Relaxed structures: AgNO3

In AgNO3, every Ag atom was replaced by Cu or Au. Each began in the structure of AgNO3, and the atoms and the lattice relaxed within its symmetry.

AgNO3 (R3c), relaxed in PBEsol (our DFT code):
{"group": "R3c", "cell": {"a": 5.096, "c": 17.086}, "sites": [["Ag", "6a", 0, 0, 0.4792], ["N", "6a", 0, 0, 0.2312], ["O", "18b", 0.006, 0.2504, 0.7312]]}

AgNO3 (R3c), relaxed in MS0 (VASP):
{"group": "R3c", "cell": {"a": 5.162, "c": 17.427}, "sites": [["Ag", "6a", 0, 0, 0.0211], ["N", "6a", 0, 0, 0.2688], ["O", "18b", 0.0896, 0.416, 0.9354]]}

CuNO3 (R-3c), relaxed in PBEsol (our DFT code):
{"group": "R-3c", "cell": {"a": 4.664, "c": 15.554}, "sites": [["Cu", "6b", 0, 0, 0], ["N", "6a", 0, 0, 0.25], ["O", "18e", 0, 0.2733, 0.25]]}

CuNO3 (R-3c), relaxed in MS0 (VASP):
{"group": "R-3c", "cell": {"a": 4.681, "c": 15.824}, "sites": [["Cu", "6b", 0, 0, 0], ["N", "6a", 0, 0, 0.25], ["O", "18e", 0, 0.2764, 0.25]]}

AuNO3 (R-3c), unstable to distortion according to a learned potential, relaxed in MS0 (VASP):
{"group": "R-3c", "cell": {"a": 4.967, "c": 18.951}, "sites": [["Au", "6b", 0, 0, 0], ["N", "6a", 0, 0, 0.25], ["O", "18e", 0, 0.2587, 0.25]]}

AuNO3 (R3c), held on the lattice of AgNO3, relaxed in PBEsol (our DFT code):
{"group": "R3c", "cell": {"a": 5.096, "c": 17.086}, "sites": [["Au", "6a", 0, 0, 0.0367], ["N", "6a", 0, 0, 0.265], ["O", "18b", 0.1147, 0.3967, 0.9314]]}

AuNO3 (R3c), held on the lattice of AgNO3, relaxed in MS0 (VASP):
{"group": "R3c", "cell": {"a": 5.162, "c": 17.433}, "sites": [["Au", "6a", 0, 0, 0.0243], ["N", "6a", 0, 0, 0.2679], ["O", "18b", 0.0948, 0.4089, 0.9346]]}
